Relaxed structures: Na2TaNbO6

Biaxial strain was applied to Na2TaNbO6 in the (0001) plane. Positive strain is tensile. The atoms and the rest of the lattice relaxed, so that the only stress is the imposed one.

Na2TaNbO6 (R3), -1.5% biaxial strain in the (0001) plane, relaxed in PBE:
{"group": "R3", "cell": {"a": 5.302, "c": 16.058}, "sites": [["Na", "3a", 0, 0, 0.3562], ["Na", "3a", 0, 0, 0.642], ["Nb", "3a", 0, 0, 0.1506], ["O", "9b", 0.0118, 0.3946, 0.4294], ["O", "9b", 0.0613, 0.7164, 0.9045], ["Ta", "3a", 0, 0, 0.8491]]}

Na2TaNbO6 (R3), -0.75% biaxial strain in the (0001) plane, relaxed in PBE:
{"group": "R3", "cell": {"a": 5.342, "c": 15.985}, "sites": [["Na", "3a", 0, 0, 0.3589], ["Na", "3a", 0, 0, 0.6429], ["Nb", "3a", 0, 0, 0.8494], ["O", "9b", 0.0109, 0.6143, 0.4286], ["O", "9b", 0.0633, 0.3444, 0.904], ["Ta", "3a", 0, 0, 0.1508]]}

Na2TaNbO6 (R3), +0.75% biaxial strain in the (0001) plane, relaxed in PBE:
{"group": "R3", "cell": {"a": 5.423, "c": 15.851}, "sites": [["Na", "3a", 0, 0, 0.3605], ["Na", "3a", 0, 0, 0.6415], ["Nb", "3a", 0, 0, 0.8497], ["O", "9b", 0.0092, 0.6092, 0.4284], ["O", "9b", 0.0669, 0.343, 0.9042], ["Ta", "3a", 0, 0, 0.1506]]}

Na2TaNbO6 (R3), +1.5% biaxial strain in the (0001) plane, relaxed in PBE:
{"group": "R3", "cell": {"a": 5.463, "c": 15.79}, "sites": [["Na", "3a", 0, 0, 0.3613], ["Na", "3a", 0, 0, 0.641], ["Nb", "3a", 0, 0, 0.8499], ["O", "9b", 0.0083, 0.6069, 0.4283], ["O", "9b", 0.0685, 0.3422, 0.9042], ["Ta", "3a", 0, 0, 0.1504]]}

Na2TaNbO6 (R3), +1.5% biaxial strain in the (0001) plane, other dimensions held, relaxed in PBE:
{"group": "R3", "cell": {"a": 5.463, "c": 15.916}, "sites": [["Na", "3a", 0, 0, 0.3611], ["Na", "3a", 0, 0, 0.6413], ["Nb", "3a", 0, 0, 0.8496], ["O", "9b", 0.0082, 0.6066, 0.4287], ["O", "9b", 0.0687, 0.3421, 0.9038], ["Ta", "3a", 0, 0, 0.1506]]}
